Relaxed structures: Li3CuB4C4

A uniaxial stress strained Li3CuB4C4 along [001]. Positive strain is tensile. Indices refer to the conventional cell of the ordered crystal (P2/m). The atoms and the rest of the lattice relaxed, so that the only stress is the imposed one.

Li3CuB4C4 (P2/m), -1.5% uniaxial strain along [001], relaxed in PBE (GPAW):
{"group": "P2/m", "cell": {"a": 4.766, "b": 2.765, "c": 7.354, "beta": 99.09}, "sites": [["B", "2m", 0.3925, 0, 0.746], ["B", "2n", 0.1127, 0.5, 0.2613], ["C", "2m", 0.2775, 0, 0.2699], ["C", "2n", 0.2236, 0.5, 0.7463], ["Cu", "1e", 0.5, 0.5, 0], ["Li", "1a", 0, 0, 0], ["Li", "1c", 0, 0, 0.5], ["Li", "1h", 0.5, 0.5, 0.5]]}

Li3CuB4C4 (P2/m), +1.5% uniaxial strain along [001], relaxed in PBE (GPAW):
{"group": "P2/m", "cell": {"a": 4.771, "b": 2.764, "c": 7.579, "beta": 102.48}, "sites": [["B", "2m", 0.4139, 0, 0.7437], ["B", "2n", 0.0925, 0.5, 0.264], ["C", "2m", 0.2586, 0, 0.2722], ["C", "2n", 0.2438, 0.5, 0.7421], ["Cu", "1e", 0.5, 0.5, 0], ["Li", "1a", 0, 0, 0], ["Li", "1c", 0, 0, 0.5], ["Li", "1h", 0.5, 0.5, 0.5]]}

Li3CuB4C4 (P2/m), +3% uniaxial strain along [001], relaxed in PBE (GPAW):
{"group": "P2/m", "cell": {"a": 4.773, "b": 2.764, "c": 7.688, "beta": 104.24}, "sites": [["B", "2m", 0.4264, 0, 0.7423], ["B", "2n", 0.0805, 0.5, 0.2652], ["C", "2m", 0.2474, 0, 0.2733], ["C", "2n", 0.2556, 0.5, 0.7397], ["Cu", "1e", 0.5, 0.5, 0], ["Li", "1a", 0, 0, 0], ["Li", "1c", 0, 0, 0.5], ["Li", "1h", 0.5, 0.5, 0.5]]}

Li3CuB4C4 (P2/m), +3% uniaxial strain along [001], other dimensions held, relaxed in PBE (GPAW):
{"group": "P2/m", "cell": {"a": 4.774, "b": 2.765, "c": 7.69, "beta": 101.07}, "sites": [["B", "2m", 0.4125, 0, 0.7454], ["B", "2n", 0.0938, 0.5, 0.2628], ["C", "2m", 0.2597, 0, 0.2713], ["C", "2n", 0.2432, 0.5, 0.7455], ["Cu", "1e", 0.5, 0.5, 0], ["Li", "1a", 0, 0, 0], ["Li", "1c", 0, 0, 0.5], ["Li", "1h", 0.5, 0.5, 0.5]]}
